Relaxed structures from a DFT study of C on O's site in Dy2O3 (Ia-3)

They can include metastable forms and reference structures, such as a clean host or a free molecule. Learned potentials proposed many of the starting structures, and made any amorphous part.

A periodic cell (CDy32O47, charge +4), relaxed in DD-RSH-CAM:
80
Lattice="0 0 -10.5989 0 10.5989 0 10.5989 0 0" pbc="T T T"
Dy 0.018 5.31 -10.553
Dy 2.684 8.257 -10.578
Dy 7.887 2.39 -10.54
Dy 0.116 10.579 -10.509
Dy 5.296 10.596 -10.545
O 3.789 1.374 -9.574
O 6.828 3.947 -9.571
O 1.498 6.685 -9.555
O 9.144 9.261 -9.581
O 9.56 1.522 -9.328
O 1.073 3.794 -9.24
O 6.363 6.807 -9.24
O 4.243 9.117 -9.228
O 6.679 1.081 -9.111
O 3.943 4.266 -9.124
O 9.234 6.348 -9.104
O 1.374 9.588 -9.061
Dy 5.315 2.693 -8.317
Dy 0.004 7.922 -8.309
Dy 3.023 0.006 -7.966
Dy 8.266 0.006 -7.991
Dy 2.339 5.321 -7.968
Dy 7.619 5.309 -7.958
Dy 0.01 2.687 -7.625
Dy 5.287 7.939 -7.65
O 9.232 4.246 -6.81
O 3.949 6.348 -6.799
O 6.657 9.558 -6.822
O 1.436 1.107 -6.691
O 4.32 1.511 -6.726
O 6.359 3.807 -6.683
O 1.067 6.833 -6.686
O 9.532 9.072 -6.647
O 9.157 1.329 -6.369
O 1.496 3.957 -6.36
O 6.819 6.687 -6.37
O 3.79 9.242 -6.363
Dy 2.861 2.447 -5.488
Dy 0.084 10.492 -5.535
Dy 0.005 5.35 -5.358
Dy 7.874 8.227 -5.387
Dy 5.276 10.586 -5.353
Dy 7.96 2.967 -5.323
Dy 5.341 5.325 -5.311
Dy 2.684 7.608 -5.321
O 6.715 1.368 -4.268
O 3.849 3.975 -4.276
O 9.134 6.794 -4.219
O 1.474 9.27 -4.244
O 9.65 3.793 -3.98
O 6.384 9.095 -3.95
O 3.76 1.133 -3.877
O 4.287 6.822 -3.942
O 6.722 4.247 -3.822
O 1.403 6.335 -3.815
O 9.41 9.908 -3.525
C 9.964 0.371 -3.058
Dy 5.286 2.709 -3.011
Dy 0.118 7.832 -2.928
Dy 3.046 5.333 -2.661
Dy 8.3 5.321 -2.67
Dy 2.397 10.511 -2.598
Dy 7.306 10.586 -2.639
Dy 0.067 2.865 -2.294
Dy 5.317 7.898 -2.301
O 9.431 0.792 -1.971
O 1.408 4.329 -1.497
O 6.712 6.335 -1.505
O 3.968 9.559 -1.512
O 6.387 1.515 -1.371
O 4.275 3.822 -1.384
O 9.584 6.757 -1.365
O 1.076 9.098 -1.34
O 1.475 1.413 -1.209
O 9.162 3.833 -1.104
O 3.83 6.691 -1.049
O 6.766 9.223 -1.026
Dy 2.683 3.007 -0.014
Dy 5.31 5.324 -0.004
Dy 7.968 7.613 -0.001

A periodic cell (CDy32O47, charge +3, net moment 1 μB), relaxed in DD-RSH-CAM:
80
Lattice="0 0 -10.5989 0 10.5989 0 10.5989 0 0" pbc="T T T"
Dy 5.283 0.013 -10.582
Dy 7.909 2.369 -10.564
Dy 0.023 5.312 -10.578
Dy 2.7 8.248 -10.565
Dy 0.092 10.568 -10.564
O 3.796 1.388 -9.561
O 6.84 3.937 -9.58
O 9.136 9.25 -9.574
O 1.498 6.678 -9.55
O 9.567 1.506 -9.327
O 1.07 3.801 -9.241
O 6.365 6.804 -9.244
O 4.262 9.139 -9.223
O 6.683 1.073 -9.13
O 3.951 4.267 -9.123
O 9.24 6.355 -9.114
O 1.376 9.586 -9.07
Dy 5.327 2.687 -8.323
Dy 0.008 7.936 -8.301
Dy 3.005 0.009 -7.966
Dy 8.27 0.008 -7.995
Dy 2.338 5.318 -7.968
Dy 7.632 5.309 -7.965
Dy 0.005 2.68 -7.633
Dy 5.298 7.951 -7.647
O 9.236 4.247 -6.81
O 3.956 6.351 -6.807
O 6.658 9.569 -6.809
O 1.42 1.11 -6.669
O 4.316 1.517 -6.721
O 6.364 3.817 -6.686
O 1.067 6.823 -6.69
O 9.534 9.087 -6.637
O 9.133 1.346 -6.392
O 1.495 3.954 -6.363
O 6.832 6.698 -6.371
O 3.795 9.241 -6.376
Dy 2.85 2.437 -5.482
Dy 0.033 10.532 -5.461
Dy 7.889 8.248 -5.363
Dy 7.959 2.967 -5.321
Dy 0.006 5.35 -5.348
Dy 5.346 5.334 -5.309
Dy 2.675 7.615 -5.323
Dy 5.263 10.581 -5.333
O 6.702 1.376 -4.28
O 3.845 3.98 -4.283
O 1.493 9.252 -4.28
O 9.125 6.775 -4.229
O 9.639 3.801 -3.977
O 3.726 1.131 -3.868
O 4.282 6.824 -3.943
O 6.384 9.107 -3.947
O 6.713 4.242 -3.817
O 1.393 6.351 -3.817
O 9.404 9.852 -3.536
C 10.134 0.309 -2.961
Dy 5.274 2.694 -3.014
Dy 0.089 7.888 -2.941
Dy 7.395 0.01 -2.66
Dy 3.026 5.335 -2.665
Dy 8.305 5.322 -2.674
Dy 2.318 10.508 -2.6
Dy 0.031 2.801 -2.308
Dy 5.311 7.923 -2.307
O 9.413 0.821 -1.879
O 1.397 4.302 -1.516
O 6.706 6.346 -1.516
O 3.943 9.559 -1.513
O 6.389 1.523 -1.386
O 4.269 3.823 -1.393
O 9.573 6.766 -1.376
O 1.114 9.023 -1.306
O 1.498 1.414 -1.153
O 9.156 3.843 -1.107
O 3.837 6.682 -1.053
O 6.77 9.238 -1.042
Dy 2.674 3.006 -0.021
Dy 5.319 5.315 -0.018
Dy 7.966 7.62 -0.014

A periodic cell (CDy32O47, charge +2, net moment 2 μB), relaxed in DD-RSH-CAM:
80
Lattice="0 0 -10.5989 0 10.5989 0 10.5989 0 0" pbc="T T T"
Dy 7.909 2.295 -10.582
Dy 2.687 3.004 -10.585
Dy 0.003 5.345 -10.561
Dy 5.297 5.305 -10.588
Dy 7.938 7.63 -10.572
Dy 2.663 8.265 -10.569
Dy 5.303 10.595 -10.593
Dy 10.592 10.556 -10.566
O 3.798 1.369 -9.56
O 6.801 3.931 -9.556
O 1.486 6.683 -9.544
O 9.11 9.217 -9.549
O 9.56 1.499 -9.244
O 1.04 3.802 -9.243
O 6.346 6.795 -9.222
O 4.255 9.104 -9.223
O 6.659 1.045 -9.115
O 3.934 4.255 -9.115
O 9.227 6.353 -9.079
O 1.372 9.548 -9.087
Dy 5.298 2.651 -8.31
Dy 10.597 7.955 -8.285
Dy 2.349 5.324 -7.976
Dy 7.613 5.3 -7.95
Dy 8.246 10.579 -7.976
Dy 2.986 -0.001 -7.95
Dy 0.003 2.644 -7.607
Dy 5.298 7.949 -7.609
O 1.383 1.042 -6.754
O 3.935 6.355 -6.769
O 6.657 9.546 -6.771
O 4.269 1.509 -6.685
O 6.328 3.792 -6.68
O 9.222 4.242 -6.744
O 1.064 6.83 -6.667
O 9.525 9.082 -6.669
O 9.046 1.332 -6.422
O 1.54 3.981 -6.417
O 6.804 6.665 -6.351
O 3.796 9.233 -6.35
Dy 2.717 2.395 -5.395
Dy 7.869 2.915 -5.395
Dy 0.067 5.374 -5.387
Dy 10.532 10.539 -5.382
Dy 5.321 5.324 -5.292
Dy 2.673 7.641 -5.286
Dy 7.922 8.264 -5.287
Dy 5.272 10.581 -5.293
C 0.256 2.344 -4.383
O 6.751 1.354 -4.261
O 3.844 3.95 -4.266
O 9.106 6.575 -4.238
O 1.492 9.331 -4.234
O 9.979 3.327 -4.146
O 4.258 6.803 -3.918
O 6.334 9.099 -3.919
O 3.793 1.101 -3.826
O 6.791 4.203 -3.821
O 1.37 6.371 -3.814
O 9.221 9.526 -3.815
Dy 5.293 2.648 -2.996
Dy 10.596 7.954 -2.976
Dy 2.986 5.302 -2.651
Dy 7.607 10.595 -2.65
Dy 8.216 5.378 -2.576
Dy 2.384 10.521 -2.572
Dy 5.3 7.949 -2.304
Dy 10.598 2.648 -2.019
O 6.669 6.355 -1.497
O 3.929 9.54 -1.496
O 9.215 1.02 -1.446
O 6.331 1.489 -1.383
O 4.264 3.816 -1.382
O 1.375 4.285 -1.446
O 9.533 6.821 -1.357
O 1.067 9.075 -1.355
O 1.516 1.356 -1.095
O 9.082 3.944 -1.089
O 3.806 6.669 -1.046
O 6.793 9.226 -1.046

A periodic cell (CDy32O47, charge +1, net moment 1 μB), relaxed in DD-RSH-CAM:
80
Lattice="0 0 -10.5989 0 10.5989 0 10.5989 0 0" pbc="T T T"
Dy 7.938 2.294 -10.581
Dy 2.679 2.996 -10.577
Dy 0.005 5.317 -10.557
Dy 7.963 7.601 -10.597
Dy 2.661 8.261 -10.579
Dy 0.014 10.568 -10.575
Dy 5.294 10.596 -10.596
O 9.141 9.194 -9.587
O 3.797 1.365 -9.545
O 6.813 3.92 -9.538
O 1.486 6.684 -9.549
O 9.575 1.486 -9.249
O 1.046 3.788 -9.224
O 6.357 6.787 -9.231
O 4.252 9.101 -9.222
O 6.646 1.041 -9.127
O 3.954 4.254 -9.12
O 9.233 6.352 -9.077
O 1.386 9.547 -9.089
Dy 5.304 2.648 -8.283
Dy 0.007 7.959 -8.27
Dy 2.358 5.323 -7.984
Dy 8.229 10.539 -8.021
Dy 2.982 0.002 -7.932
Dy 7.624 5.295 -7.936
Dy 10.594 2.631 -7.552
Dy 5.3 7.94 -7.613
O 9.242 4.257 -6.753
O 3.936 6.363 -6.769
O 6.649 9.532 -6.78
O 1.372 1.014 -6.734
O 4.235 1.529 -6.658
O 6.36 3.785 -6.663
O 1.067 6.816 -6.661
O 9.532 9.11 -6.663
O 8.918 1.301 -6.522
O 1.597 3.994 -6.437
O 6.8 6.663 -6.347
O 3.808 9.236 -6.345
Dy 7.956 2.918 -5.355
Dy 0.086 5.319 -5.358
Dy 5.283 0.004 -5.297
Dy 10.456 0.068 -5.345
Dy 2.64 2.384 -5.343
Dy 5.321 5.301 -5.292
Dy 2.658 7.653 -5.286
Dy 7.939 8.269 -5.293
C 0.05 2.47 -4.489
O 3.824 3.94 -4.255
O 9.128 6.597 -4.262
O 1.461 9.353 -4.256
O 6.775 1.357 -4.25
O 9.804 3.527 -3.98
O 4.259 6.803 -3.923
O 6.333 9.103 -3.923
O 3.818 1.087 -3.817
O 6.755 4.213 -3.815
O 1.385 6.372 -3.809
O 9.203 9.537 -3.805
Dy 5.301 2.649 -3.002
Dy 0 7.96 -3.001
Dy 2.996 5.306 -2.643
Dy 8.281 5.316 -2.625
Dy 2.386 10.507 -2.592
Dy 7.602 10.594 -2.637
Dy 5.32 7.929 -2.31
Dy 0.019 2.648 -2.069
O 9.226 1.014 -1.455
O 6.706 6.325 -1.524
O 3.94 9.524 -1.504
O 6.334 1.489 -1.377
O 4.266 3.803 -1.38
O 1.394 4.284 -1.44
O 9.557 6.795 -1.379
O 1.074 9.069 -1.366
O 1.545 1.345 -1.112
O 9.084 3.941 -1.055
O 3.832 6.662 -1.035
O 6.793 9.214 -1.035
Dy 5.328 5.281 -0.005

A periodic cell (CDy32O47, net moment 2 μB), relaxed in DD-RSH-CAM:
80
Lattice="0 0 -10.5989 0 10.5989 0 10.5989 0 0" pbc="T T T"
Dy 7.932 2.3 -10.584
Dy 10.593 5.316 -10.585
O 3.799 1.37 -9.566
O 1.491 6.68 -9.559
O 9.106 9.224 -9.567
O 6.791 3.929 -9.55
O 9.554 1.493 -9.224
O 1.04 3.805 -9.228
O 6.346 6.785 -9.229
O 4.255 9.092 -9.24
O 6.666 1.037 -9.116
O 3.924 4.251 -9.106
O 9.221 6.351 -9.096
O 1.372 9.549 -9.105
Dy 5.311 2.65 -8.308
Dy 10.598 7.941 -8.298
Dy 2.311 5.315 -7.962
Dy 3 10.586 -7.958
Dy 8.273 10.586 -7.968
Dy 7.618 5.287 -7.947
Dy 0.011 2.636 -7.605
Dy 5.298 7.939 -7.619
O 1.396 1.045 -6.798
O 9.238 4.238 -6.785
O 3.931 6.338 -6.793
O 6.669 9.534 -6.805
O 4.317 1.454 -6.716
O 6.353 3.789 -6.667
O 1.046 6.802 -6.668
O 9.513 9.062 -6.701
O 9.096 1.344 -6.372
O 1.521 3.944 -6.378
O 6.799 6.66 -6.361
O 3.806 9.214 -6.353
Dy 2.771 2.385 -5.397
Dy 10.571 10.513 -5.374
Dy 7.971 2.973 -5.289
Dy 0.015 5.28 -5.287
Dy 5.325 5.308 -5.295
Dy 2.658 7.606 -5.3
Dy 7.936 8.263 -5.302
Dy 5.309 10.58 -5.303
O 6.805 1.361 -4.252
O 3.843 3.946 -4.262
O 9.11 6.661 -4.259
O 1.505 9.246 -4.261
C 0.957 1.627 -3.993
O 9.543 3.82 -3.895
O 4.257 6.795 -3.928
O 6.347 9.088 -3.928
O 3.938 1.049 -3.832
O 6.683 4.246 -3.803
O 1.379 6.349 -3.804
O 9.216 9.514 -3.826
Dy 5.309 2.643 -2.992
Dy 0.006 7.95 -2.992
Dy 2.989 5.289 -2.652
Dy 8.281 5.315 -2.651
Dy 7.626 10.592 -2.656
Dy 2.333 0 -2.648
Dy 5.295 7.947 -2.311
Dy 10.525 2.706 -2.21
O 1.366 4.29 -1.464
O 6.662 6.35 -1.499
O 3.919 9.556 -1.507
O 9.193 1.044 -1.449
O 6.34 1.49 -1.375
O 4.25 3.797 -1.377
O 9.549 6.809 -1.372
O 1.052 9.107 -1.378
O 1.484 1.386 -1.073
O 6.792 9.225 -1.052
O 9.066 3.952 -1.013
O 3.798 6.668 -1.05
Dy 0 -0.001 -0.004
Dy 2.645 2.994 -0.003
Dy 5.297 5.298 -0.005
Dy 7.941 7.609 -0.001
Dy 2.647 8.287 -0.008
Dy 5.296 10.596 -0.012

A periodic cell (CDy32O47, charge -1, net moment 1 μB), relaxed in DD-RSH-CAM:
80
Lattice="0 0 -10.5989 0 10.5989 0 10.5989 0 0" pbc="T T T"
Dy 7.937 2.303 -10.592
Dy 2.64 3.001 -10.595
Dy 10.585 5.317 -10.588
O 3.81 1.373 -9.567
O 1.493 6.68 -9.56
O 9.101 9.222 -9.565
O 6.782 3.929 -9.544
O 9.547 1.497 -9.227
O 1.032 3.814 -9.227
O 6.342 6.786 -9.23
O 4.26 9.089 -9.248
O 6.667 1.034 -9.114
O 3.925 4.254 -9.102
O 9.216 6.354 -9.092
O 1.376 9.54 -9.115
Dy 5.306 2.642 -8.299
Dy 10.597 7.948 -8.293
Dy 2.304 5.308 -7.958
Dy 3.006 10.59 -7.965
Dy 8.291 10.588 -7.955
Dy 7.612 5.291 -7.944
Dy 0.005 2.64 -7.612
Dy 5.301 7.943 -7.615
O 1.387 1.05 -6.877
O 9.231 4.249 -6.782
O 3.935 6.334 -6.804
O 6.673 9.537 -6.809
O 4.316 1.441 -6.711
O 6.356 3.79 -6.667
O 1.043 6.788 -6.67
O 9.524 9.066 -6.703
O 9.097 1.36 -6.37
O 1.508 3.94 -6.382
O 6.798 6.663 -6.357
O 3.806 9.207 -6.353
Dy 2.704 2.343 -5.355
Dy 7.976 2.978 -5.284
Dy 0.021 5.257 -5.272
Dy 5.315 5.295 -5.299
Dy 2.651 7.592 -5.3
Dy 7.961 8.276 -5.309
Dy 0.033 10.586 -5.321
Dy 5.309 10.584 -5.303
O 6.814 1.363 -4.258
O 3.852 3.937 -4.267
O 9.114 6.663 -4.265
O 1.496 9.183 -4.268
C 1.025 1.597 -3.956
O 9.512 3.838 -3.887
O 4.257 6.786 -3.93
O 6.351 9.086 -3.932
O 3.984 1.033 -3.815
O 6.676 4.255 -3.804
O 1.38 6.326 -3.802
O 9.217 9.518 -3.82
Dy 5.309 2.641 -2.999
Dy 0.007 7.953 -3.004
Dy 2.287 0.057 -2.708
Dy 2.985 5.262 -2.663
Dy 7.632 10.595 -2.662
Dy 8.279 5.315 -2.648
Dy 5.284 7.954 -2.318
Dy 10.577 2.684 -2.234
O 6.652 6.357 -1.495
O 3.916 9.559 -1.514
O 9.19 1.039 -1.448
O 6.341 1.491 -1.377
O 4.258 3.792 -1.372
O 1.374 4.305 -1.441
O 9.545 6.815 -1.371
O 1.036 9.111 -1.385
O 3.792 6.662 -1.056
O 6.792 9.226 -1.054
O 1.483 1.386 -1.007
O 9.036 3.982 -0.996
Dy 0 -0.001 -0.01
Dy 5.292 0 -0.024
Dy 5.293 5.299 -0.005
Dy 7.941 7.61 -0.002
Dy 2.639 8.299 -0.028

A periodic cell (CDy32O47, charge -2), relaxed in DD-RSH-CAM:
80
Lattice="0 0 -10.5989 0 10.5989 0 10.5989 0 0" pbc="T T T"
Dy 2.632 2.993 -10.592
O 3.823 1.374 -9.564
O 1.489 6.679 -9.57
O 9.103 9.215 -9.567
O 6.784 3.928 -9.534
O 9.546 1.501 -9.23
O 1.028 3.818 -9.229
O 6.346 6.783 -9.225
O 4.267 9.081 -9.246
O 6.67 1.037 -9.117
O 3.93 4.251 -9.096
O 9.219 6.351 -9.091
O 1.383 9.524 -9.12
Dy 5.307 2.635 -8.287
Dy 0.001 7.951 -8.284
Dy 2.307 5.316 -7.969
Dy 3.009 10.589 -7.966
Dy 8.29 10.585 -7.956
Dy 7.618 5.288 -7.937
Dy 0.007 2.636 -7.602
Dy 5.3 7.94 -7.611
O 1.383 1.035 -6.934
O 9.235 4.255 -6.774
O 3.936 6.335 -6.806
O 6.668 9.533 -6.815
O 4.313 1.428 -6.715
O 6.363 3.788 -6.661
O 1.045 6.787 -6.667
O 9.513 9.068 -6.715
O 9.058 1.369 -6.404
O 1.525 3.96 -6.416
O 6.799 6.662 -6.354
O 3.809 9.202 -6.354
Dy 0.049 0.062 -5.287
Dy 2.636 2.323 -5.323
Dy 7.99 2.978 -5.272
Dy 0.037 5.229 -5.256
Dy 5.308 5.288 -5.299
Dy 2.645 7.598 -5.298
Dy 7.976 8.283 -5.314
Dy 5.307 10.589 -5.303
O 6.82 1.365 -4.254
O 3.848 3.935 -4.264
O 9.124 6.671 -4.27
O 1.499 9.176 -4.266
C 1.018 1.601 -3.978
O 9.463 3.892 -3.865
O 4.254 6.785 -3.932
O 6.355 9.082 -3.933
O 4.01 1.015 -3.805
O 6.66 4.261 -3.797
O 1.386 6.325 -3.798
O 9.211 9.514 -3.818
Dy 5.301 2.635 -3.001
Dy 0.012 7.964 -3.012
Dy 2.264 0.093 -2.718
Dy 2.984 5.249 -2.661
Dy 7.639 10.595 -2.665
Dy 8.271 5.329 -2.644
Dy 0.004 2.649 -2.304
Dy 5.278 7.961 -2.321
O 6.641 6.367 -1.486
O 3.938 9.543 -1.491
O 9.189 1.036 -1.449
O 6.346 1.494 -1.377
O 4.262 3.785 -1.365
O 1.378 4.299 -1.445
O 9.543 6.822 -1.373
O 1.032 9.108 -1.384
O 3.791 6.652 -1.055
O 6.803 9.226 -1.055
O 9.023 3.993 -0.991
O 1.488 1.376 -0.943
Dy 0.005 0.004 -0.008
Dy 5.292 -0.001 -0.029
Dy 7.95 2.311 -0.001
Dy 5.293 5.292 -0.002
Dy 10.582 5.304 -0.004
Dy 7.946 7.609 0
Dy 2.64 8.3 -0.039
